Relaxed structures from a DFT study of interstitial Cl in Bi2Te3 (R-3m)

They can include metastable forms and reference structures, such as a clean host or a free molecule. Learned potentials proposed many of the starting structures, and made any amorphous part.

A periodic cell (38 Bi, 1 Cl and 57 Te atoms, charge +1), relaxed in r2SCAN+rVV10:
96
Lattice="-4.3949 10.1496 -10.4599 -15.3822 3.8061 0 -4.3949 12.687 10.4599" pbc="T T T"
Bi -17.66 12.564 -8.454
Bi -13.152 12.553 -8.45
Bi -8.769 12.697 -8.402
Te -17.542 15.083 -6.845
Te -13.253 15.127 -6.807
Te -4.427 7.581 -6.724
Te -15.379 11.379 -6.75
Te -10.967 11.368 -6.736
Te -6.561 11.418 -6.75
Te -8.826 15.219 -6.689
Te -17.598 17.67 -3.754
Te -8.833 17.73 -3.757
Te -10.989 6.408 -3.72
Te -6.593 6.387 -3.69
Te -4.399 10.113 -3.671
Te -17.548 10.208 -3.694
Te -13.177 10.173 -3.676
Te -8.79 10.156 -3.67
Te -15.37 13.923 -3.667
Te -11.013 13.927 -3.672
Te -6.674 13.881 -3.71
Te -13.212 17.769 -3.706
Bi -13.183 5.074 -2.076
Bi -6.616 16.459 -2.087
Bi -8.724 20.292 -2.088
Bi -8.81 5.18 -1.991
Bi -4.32 5.169 -2
Bi -15.322 8.851 -1.99
Bi -10.985 8.9 -1.966
Bi -6.625 8.859 -1.953
Bi -17.585 12.72 -1.984
Bi -19.801 16.492 -2.032
Bi -15.368 16.48 -2.022
Bi -10.996 16.487 -2.026
Bi -17.625 20.186 -2.001
Bi -13.164 12.677 -1.937
Bi -8.827 12.667 -1.942
Bi -13.086 20.285 -1.938
Te -10.985 3.467 -0.205
Te -13.197 7.49 -0.106
Te -19.783 19.038 -0.052
Te -21.957 22.775 -0.087
Te -17.553 22.784 -0.074
Te -2.197 3.815 0.024
Te -13.202 15.236 0.04
Te -8.802 15.232 0.018
Te -17.673 15.268 0.018
Te -15.383 19.01 -0.004
Te -10.966 19.023 0.011
Te -13.186 22.867 0.001
Te -6.596 3.915 0.056
Te -8.821 7.638 0.068
Te -4.403 7.63 0.079
Te -11.017 11.397 0.128
Te -15.304 11.381 0.165
Te -6.704 11.385 0.17
Bi -10.974 5.783 1.641
Bi -15.337 6.329 1.977
Bi -11.021 14.042 2.026
Bi -6.556 14.014 2.032
Bi -15.507 14.062 2.026
Bi -13.185 17.797 2.035
Bi -8.769 17.753 2.021
Bi -15.392 21.543 1.996
Bi -19.773 21.583 1.993
Bi -11.016 21.586 2.013
Bi -6.646 6.441 2.13
Bi -17.614 10.14 2.087
Bi -4.413 10.166 2.095
Bi -17.612 17.797 2.051
Bi -8.843 10.357 2.338
Bi -13.259 10.453 2.322
Cl -11.379 8.089 2.869
Te -10.97 16.541 3.732
Te -6.557 16.546 3.735
Te -15.416 16.568 3.738
Te -17.583 20.333 3.726
Te -13.184 20.32 3.727
Te -15.399 8.829 3.753
Te -17.586 12.676 3.772
Te -8.707 12.911 3.793
Te -13.328 13.002 3.809
Te -19.773 16.524 3.773
Te -6.597 8.926 3.854
Te -10.972 9.983 4.704
Te -15.378 11.22 6.596
Te -17.58 15.149 6.628
Te -13.158 15.33 6.73
Te -19.785 19.053 6.724
Te -6.593 11.44 6.757
Te -8.776 15.326 6.785
Te -10.964 11.597 6.969
Bi -15.356 13.779 8.19
Bi -6.576 13.98 8.461
Bi -10.986 14.296 8.576
Te -4.386 12.656 10.43

A periodic cell (38 Bi and 57 Te atoms), relaxed in r2SCAN+rVV10:
95
Lattice="-4.3949 10.1496 -10.4599 -15.3822 3.8061 0 -4.3949 12.687 10.4599" pbc="T T T"
Bi -17.588 12.664 -8.466
Bi -13.2 12.665 -8.461
Bi -8.807 12.665 -8.443
Te -4.391 7.606 -6.766
Te -15.389 11.401 -6.759
Te -10.998 11.397 -6.755
Te -6.597 11.395 -6.744
Te -17.586 15.191 -6.75
Te -13.194 15.193 -6.741
Te -8.793 15.191 -6.734
Te -10.982 6.366 -3.727
Te -6.582 6.362 -3.713
Te -4.39 10.145 -3.713
Te -17.565 10.169 -3.717
Te -13.181 10.158 -3.714
Te -8.787 10.156 -3.715
Te -10.987 13.945 -3.712
Te -6.585 13.939 -3.726
Te -15.386 13.951 -3.712
Te -17.582 17.752 -3.727
Te -13.182 17.76 -3.729
Te -8.797 17.759 -3.737
Bi -8.775 20.306 -2.053
Bi -13.162 5.088 -2.033
Bi -8.772 5.084 -2.033
Bi -4.37 5.095 -2.024
Bi -15.363 8.896 -2.011
Bi -10.97 8.891 -2.017
Bi -6.578 8.894 -2.007
Bi -17.566 12.692 -2.007
Bi -13.173 12.692 -2.009
Bi -8.772 12.689 -2.012
Bi -19.762 16.488 -2.019
Bi -15.365 16.498 -2.024
Bi -10.972 16.495 -2.031
Bi -6.58 16.486 -2.041
Bi -17.564 20.301 -2.046
Bi -13.173 20.311 -2.048
Te -10.981 3.804 -0.018
Te -6.591 3.8 -0.011
Te -2.196 3.802 0.003
Te -13.187 7.606 0.003
Te -8.788 7.599 0.006
Te -4.395 7.607 0.018
Te -15.384 11.414 0.018
Te -10.986 11.412 0.012
Te -6.594 11.416 0.016
Te -17.58 15.217 0.014
Te -13.187 15.221 0
Te -8.793 15.218 -0.005
Te -19.784 19.021 -0.01
Te -15.384 19.033 -0.018
Te -10.988 19.029 -0.019
Te -21.978 22.827 -0.029
Te -17.575 22.826 -0.031
Te -13.188 22.831 -0.028
Bi -15.402 6.315 2.012
Bi -11.006 6.322 2.032
Bi -6.61 6.328 2.037
Bi -17.597 10.134 2.036
Bi -13.203 10.129 2.039
Bi -8.812 10.131 2.036
Bi -4.414 10.142 2.034
Bi -15.397 13.948 2.031
Bi -11 13.947 2.027
Bi -6.609 13.952 2.02
Bi -17.59 17.753 2.017
Bi -13.203 17.757 2.011
Bi -8.812 17.753 2.001
Bi -19.792 21.556 2
Bi -15.398 21.554 2
Bi -11.005 21.558 2.003
Te -15.386 8.844 3.727
Te -10.989 8.866 3.732
Te -6.603 8.857 3.734
Te -17.581 12.679 3.728
Te -13.176 12.673 3.727
Te -8.786 12.686 3.723
Te -19.777 16.496 3.719
Te -15.378 16.49 3.721
Te -10.996 16.491 3.713
Te -6.595 16.496 3.702
Te -17.58 20.297 3.704
Te -13.186 20.293 3.704
Te -15.386 11.425 6.733
Te -10.993 11.42 6.727
Te -6.597 11.434 6.719
Te -17.576 15.236 6.717
Te -13.171 15.241 6.713
Te -8.79 15.252 6.728
Te -19.769 19.057 6.735
Bi -15.362 13.972 8.415
Bi -10.967 13.968 8.413
Bi -6.574 13.976 8.419
Te -4.393 12.677 10.434

A periodic cell (20 Bi, 1 Cl and 30 Te atoms, charge +1), relaxed in r2SCAN+rVV10:
51
Lattice="-10.9873 3.8061 0 -2.1975 6.3435 -10.4599 -2.1975 -8.8809 -10.4599" pbc="T T T"
Bi -13.195 -0.055 -18.837
Bi -8.791 -0.027 -18.825
Te -10.966 -1.327 -17.103
Te -6.611 -1.282 -17.07
Te -13.211 2.492 -17.137
Te -6.627 1.359 -14.361
Te -8.767 -2.513 -14.306
Te -4.387 -2.481 -14.307
Te -11.013 1.321 -14.311
Te -13.195 5.165 -14.315
Te -13.156 -2.475 -14.199
Bi -6.678 3.854 -12.651
Bi -8.82 0.022 -12.586
Bi -4.46 0.072 -12.634
Bi -11.038 3.84 -12.575
Bi -10.947 -3.781 -12.483
Bi -6.583 -3.78 -12.546
Bi -13.215 0.037 -12.537
Bi -13.145 7.635 -12.478
Te -11.019 -1.363 -10.596
Te -13.148 -5.08 -10.465
Te -4.418 -5.066 -10.459
Te -6.635 -1.231 -10.504
Te -2.287 -1.172 -10.509
Te -8.832 2.528 -10.542
Te -4.454 2.589 -10.52
Te -10.965 6.331 -10.462
Te -8.765 -5.051 -10.405
Te -6.656 6.297 -10.342
Bi -11.216 1.114 -8.808
Bi -8.849 -2.667 -8.553
Bi -2.419 1.445 -8.585
Bi -6.63 1.257 -8.451
Bi -2.255 -6.375 -8.401
Bi -4.487 -2.541 -8.444
Bi -4.377 5.153 -8.4
Bi -8.696 4.982 -8.34
Te -2.277 -3.841 -6.752
Te -6.677 -3.794 -6.689
Te -8.827 -0.002 -6.686
Te -4.431 0.004 -6.72
Te -6.467 3.772 -6.673
Te -2.306 3.853 -6.687
Cl -11.406 4.936 -6.678
Te -10.164 2.536 -6.508
Te -6.609 -1.165 -3.862
Te -2.156 -1.216 -3.788
Te -4.345 2.564 -3.774
Te -8.634 2.569 -3.643
Bi -6.525 1.227 -2.016
Bi -2.152 1.286 -2.041

A periodic cell (20 Bi, 1 Cl and 30 Te atoms, charge +1), relaxed in HSE06:
51
Lattice="-10.9873 3.8061 0 -2.1975 6.3435 -10.4599 -2.1975 -8.8809 -10.4599" pbc="T T T"
Bi -13.21 0.039 -18.933
Bi -8.771 0.039 -18.906
Te -6.691 -1.322 -17.169
Te -13.226 2.48 -17.189
Te -10.974 -1.146 -17.141
Te -8.785 -2.541 -14.315
Te -4.407 -2.45 -14.266
Te -10.963 1.338 -14.269
Te -6.587 1.305 -14.26
Te -13.182 5.067 -14.269
Te -8.758 5.071 -14.237
Te -13.196 -2.432 -14.121
Bi -10.944 -3.972 -12.661
Bi -6.616 -3.805 -12.57
Bi -8.797 0.007 -12.542
Bi -4.401 0.012 -12.523
Bi -13.208 0.273 -12.456
Bi -10.996 3.827 -12.531
Bi -6.638 3.771 -12.529
Bi -13.199 7.569 -12.516
Te -11.038 -1.528 -10.694
Te -8.815 -5.11 -10.526
Te -4.394 -5.041 -10.49
Te -6.602 -1.285 -10.48
Te -13.19 2.51 -10.524
Te -8.863 2.454 -10.465
Te -2.231 6.257 -10.541
Te -4.339 2.48 -10.373
Te -11.023 6.317 -10.441
Te -6.741 6.322 -10.411
Bi -10.978 0.697 -8.786
Bi -2.296 -6.497 -8.46
Bi -8.762 -2.644 -8.464
Bi -4.519 5.084 -8.46
Bi -4.374 -2.568 -8.418
Bi -6.637 1.233 -8.43
Bi -8.858 5.205 -8.197
Bi -2.247 1.538 -8.149
Cl -11.746 2.754 -7.343
Te -2.228 -4.065 -6.804
Te -8.872 -0.141 -6.788
Te -6.605 -3.836 -6.695
Te -4.455 -0.011 -6.675
Te -6.645 3.745 -6.674
Te -2.34 4.012 -6.64
Te -11.014 4.71 -5.833
Te -8.806 2.44 -3.903
Te -4.427 2.545 -3.789
Te -2.221 -1.226 -3.72
Bi -6.664 1.226 -2.087
Bi -2.307 1.234 -2.007

A periodic cell (20 Bi, 1 Cl and 30 Te atoms, net moment 1 μB), relaxed in HSE06:
51
Lattice="-10.9873 3.8061 0 -2.1975 6.3435 -10.4599 -2.1975 -8.8809 -10.4599" pbc="T T T"
Bi -13.227 0.012 -18.93
Bi -8.775 0.025 -18.907
Te -6.686 -1.354 -17.166
Te -10.965 -1.156 -17.158
Te -13.233 2.465 -17.183
Te -8.787 -2.543 -14.306
Te -6.6 1.299 -14.268
Te -13.197 5.065 -14.283
Te -8.783 5.082 -14.257
Te -4.388 -2.481 -14.238
Te -10.993 1.321 -14.247
Te -13.158 -2.335 -13.994
Bi -10.959 -3.967 -12.631
Bi -6.621 -3.811 -12.563
Bi -13.207 7.577 -12.554
Bi -8.808 0.006 -12.545
Bi -4.408 0.014 -12.521
Bi -11.004 3.828 -12.53
Bi -6.606 3.766 -12.527
Bi -13.219 0.26 -12.372
Te -11.011 -1.559 -10.674
Te -8.802 -5.124 -10.509
Te -4.397 -5.032 -10.479
Te -6.609 -1.292 -10.483
Te -8.873 2.456 -10.472
Te -2.24 6.247 -10.541
Te -11.03 6.327 -10.466
Te -6.724 6.348 -10.456
Te -2.236 -1.169 -10.448
Te -4.384 2.497 -10.436
Bi -11.001 0.718 -8.778
Bi -2.298 -6.511 -8.456
Bi -8.766 -2.659 -8.461
Bi -6.638 1.222 -8.453
Bi -4.519 5.054 -8.467
Bi -4.373 -2.558 -8.411
Bi -2.192 1.393 -8.196
Bi -8.875 5.186 -8.214
Cl -11.572 2.7 -7.239
Te -2.245 -4.073 -6.8
Te -8.875 -0.142 -6.804
Te -6.599 -3.845 -6.691
Te -4.458 -0.019 -6.67
Te -6.668 3.735 -6.687
Te -2.344 3.944 -6.705
Te -10.992 4.95 -5.918
Te -8.825 2.451 -3.928
Te -4.423 2.549 -3.793
Te -2.232 -1.206 -3.742
Bi -6.675 1.22 -2.108
Bi -2.301 1.252 -2.004

A periodic cell (20 Bi, 1 Cl and 30 Te atoms, charge -1), relaxed in HSE06:
51
Lattice="-10.9873 3.8061 0 -2.1975 6.3435 -10.4599 -2.1975 -8.8809 -10.4599" pbc="T T T"
Bi -8.852 -0.082 -18.934
Bi -13.187 -0.012 -18.839
Te -11.022 -1.353 -17.153
Te -6.634 -1.309 -17.182
Te -8.94 2.331 -17.232
Te -13.21 2.484 -17.12
Te -13.147 -2.452 -14.234
Te -8.762 -2.524 -14.226
Te -4.366 -2.522 -14.217
Te -10.951 1.314 -14.184
Te -13.212 5.112 -14.208
Te -6.556 1.069 -14.117
Te -8.96 5.221 -14.144
Bi -6.601 3.86 -12.654
Bi -10.982 -3.794 -12.55
Bi -6.583 -3.803 -12.49
Bi -13.159 0.038 -12.482
Bi -8.768 -0.038 -12.452
Bi -11.042 3.856 -12.455
Bi -13.154 7.662 -12.506
Bi -4.387 -0.049 -12.445
Te -8.769 2.602 -10.573
Te -6.58 6.263 -10.56
Te -8.809 -5.04 -10.454
Te -11.02 -1.321 -10.473
Te -4.411 2.58 -10.533
Te -10.948 6.394 -10.457
Te -13.16 10.114 -10.475
Te -4.403 -4.989 -10.362
Te -6.568 -1.309 -10.392
Te -2.213 -1.332 -10.353
Bi -10.925 1.22 -8.473
Bi -6.593 1.321 -8.481
Bi -2.21 1.308 -8.476
Bi -2.163 -6.397 -8.45
Bi -8.816 -2.586 -8.423
Bi -8.811 5.038 -8.443
Bi -4.397 5.074 -8.435
Bi -4.379 -2.59 -8.255
Te -2.013 -3.957 -6.784
Te -4.424 0.21 -6.807
Te -8.755 -0.036 -6.719
Te -11.019 3.76 -6.741
Te -6.615 3.796 -6.708
Te -2.22 3.794 -6.7
Cl -4.386 -2.537 -5.241
Te -8.759 2.591 -3.81
Te -2.048 -1.061 -3.692
Te -4.346 2.58 -3.743
Bi -6.62 1.32 -2.023
Bi -2.129 1.354 -1.99

A periodic cell (20 Bi, 1 Cl and 30 Te atoms, charge +1), relaxed in DD-RSH-CAM:
51
Lattice="-10.9873 3.8061 0 -2.1975 6.3435 -10.4599 -2.1975 -8.8809 -10.4599" pbc="T T T"
Bi -13.211 0.036 -18.922
Bi -8.772 0.039 -18.895
Te -13.228 2.478 -17.159
Te -6.693 -1.326 -17.141
Te -10.975 -1.149 -17.117
Te -8.784 -2.533 -14.341
Te -4.403 -2.446 -14.291
Te -10.962 1.339 -14.296
Te -6.584 1.308 -14.291
Te -13.179 5.071 -14.298
Te -8.755 5.077 -14.265
Te -13.194 -2.414 -14.133
Bi -10.942 -3.973 -12.668
Bi -6.615 -3.805 -12.58
Bi -8.795 0.007 -12.552
Bi -4.4 0.016 -12.533
Bi -13.206 0.279 -12.455
Bi -10.993 3.828 -12.544
Bi -6.635 3.77 -12.54
Bi -13.199 7.568 -12.526
Te -11.037 -1.535 -10.7
Te -8.811 -5.109 -10.525
Te -4.395 -5.038 -10.487
Te -6.601 -1.286 -10.48
Te -13.19 2.52 -10.522
Te -8.862 2.455 -10.468
Te -2.233 6.259 -10.54
Te -4.343 2.481 -10.375
Te -11.023 6.315 -10.441
Te -6.743 6.321 -10.411
Bi -10.981 0.693 -8.782
Bi -8.764 -2.643 -8.453
Bi -4.523 5.084 -8.451
Bi -2.296 -6.497 -8.45
Bi -4.375 -2.566 -8.405
Bi -6.637 1.232 -8.42
Bi -8.861 5.197 -8.192
Bi -2.242 1.532 -8.142
Cl -11.752 2.745 -7.351
Te -2.23 -4.067 -6.772
Te -8.876 -0.14 -6.76
Te -6.607 -3.838 -6.666
Te -4.454 -0.015 -6.647
Te -6.647 3.736 -6.647
Te -2.344 4.007 -6.615
Te -11.014 4.688 -5.817
Te -8.806 2.448 -3.93
Te -4.426 2.55 -3.818
Te -2.216 -1.215 -3.745
Bi -6.664 1.226 -2.098
Bi -2.31 1.237 -2.011

A periodic cell (20 Bi, 1 Cl and 30 Te atoms, net moment 1 μB), relaxed in DD-RSH-CAM:
51
Lattice="-10.9873 3.8061 0 -2.1975 6.3435 -10.4599 -2.1975 -8.8809 -10.4599" pbc="T T T"
Bi -13.225 0.011 -18.918
Bi -8.773 0.026 -18.896
Te -6.687 -1.36 -17.136
Te -10.964 -1.158 -17.13
Te -13.234 2.46 -17.15
Te -8.787 -2.535 -14.334
Te -4.388 -2.476 -14.268
Te -10.994 1.324 -14.281
Te -6.596 1.301 -14.3
Te -13.194 5.069 -14.314
Te -8.783 5.092 -14.291
Te -13.149 -2.327 -14.012
Bi -10.951 -3.975 -12.636
Bi -6.62 -3.811 -12.573
Bi -8.807 0.007 -12.556
Bi -13.208 7.577 -12.566
Bi -4.408 0.016 -12.533
Bi -11 3.829 -12.543
Bi -6.605 3.767 -12.543
Bi -13.218 0.274 -12.378
Te -11.014 -1.563 -10.682
Te -8.797 -5.123 -10.505
Te -4.397 -5.029 -10.479
Te -6.608 -1.293 -10.483
Te -8.87 2.458 -10.474
Te -2.241 6.249 -10.538
Te -11.032 6.327 -10.468
Te -6.729 6.345 -10.453
Te -2.234 -1.165 -10.448
Te -4.384 2.496 -10.437
Bi -11.001 0.712 -8.775
Bi -4.523 5.055 -8.457
Bi -2.297 -6.509 -8.444
Bi -8.77 -2.656 -8.448
Bi -4.375 -2.557 -8.397
Bi -6.639 1.221 -8.443
Bi -2.195 1.394 -8.19
Bi -8.878 5.182 -8.208
Cl -11.577 2.696 -7.245
Te -2.245 -4.072 -6.765
Te -8.877 -0.141 -6.772
Te -6.601 -3.848 -6.658
Te -6.671 3.727 -6.659
Te -2.348 3.944 -6.678
Te -4.458 -0.023 -6.639
Te -10.994 4.907 -5.88
Te -8.825 2.459 -3.958
Te -2.228 -1.193 -3.773
Te -4.422 2.552 -3.824
Bi -6.676 1.223 -2.119
Bi -2.302 1.253 -2.01

A periodic cell (20 Bi, 1 Cl and 30 Te atoms, charge -1), relaxed in DD-RSH-CAM:
51
Lattice="-10.9873 3.8061 0 -2.1975 6.3435 -10.4599 -2.1975 -8.8809 -10.4599" pbc="T T T"
Bi -8.856 -0.088 -18.923
Bi -13.187 -0.007 -18.828
Te -8.927 2.331 -17.214
Te -11.031 -1.361 -17.121
Te -6.638 -1.311 -17.149
Te -13.213 2.483 -17.084
Te -8.76 -2.519 -14.257
Te -13.14 -2.442 -14.263
Te -4.366 -2.519 -14.25
Te -10.947 1.313 -14.218
Te -13.203 5.11 -14.234
Te -8.939 5.222 -14.159
Te -6.549 1.08 -14.129
Bi -10.978 -3.797 -12.561
Bi -6.597 3.853 -12.647
Bi -6.584 -3.801 -12.498
Bi -13.161 0.041 -12.49
Bi -8.774 -0.04 -12.46
Bi -11.037 3.848 -12.464
Bi -13.151 7.656 -12.515
Bi -4.378 -0.053 -12.45
Te -8.773 2.599 -10.57
Te -6.58 6.269 -10.557
Te -8.807 -5.038 -10.45
Te -11.021 -1.322 -10.475
Te -4.405 2.575 -10.527
Te -10.949 6.396 -10.453
Te -13.159 10.113 -10.478
Te -4.405 -4.996 -10.365
Te -6.574 -1.304 -10.398
Te -2.207 -1.331 -10.355
Bi -10.928 1.227 -8.464
Bi -6.604 1.325 -8.476
Bi -2.205 1.307 -8.467
Bi -2.168 -6.404 -8.443
Bi -8.819 -2.581 -8.413
Bi -8.81 5.036 -8.434
Bi -4.396 5.075 -8.426
Bi -4.383 -2.583 -8.263
Te -2.031 -3.959 -6.773
Te -4.435 0.2 -6.796
Te -8.764 -0.035 -6.694
Te -11.021 3.758 -6.707
Te -6.614 3.791 -6.677
Te -2.219 3.79 -6.673
Cl -4.385 -2.537 -5.24
Te -8.759 2.59 -3.846
Te -4.346 2.587 -3.776
Te -2.059 -1.062 -3.709
Bi -6.616 1.327 -2.03
Bi -2.129 1.361 -2
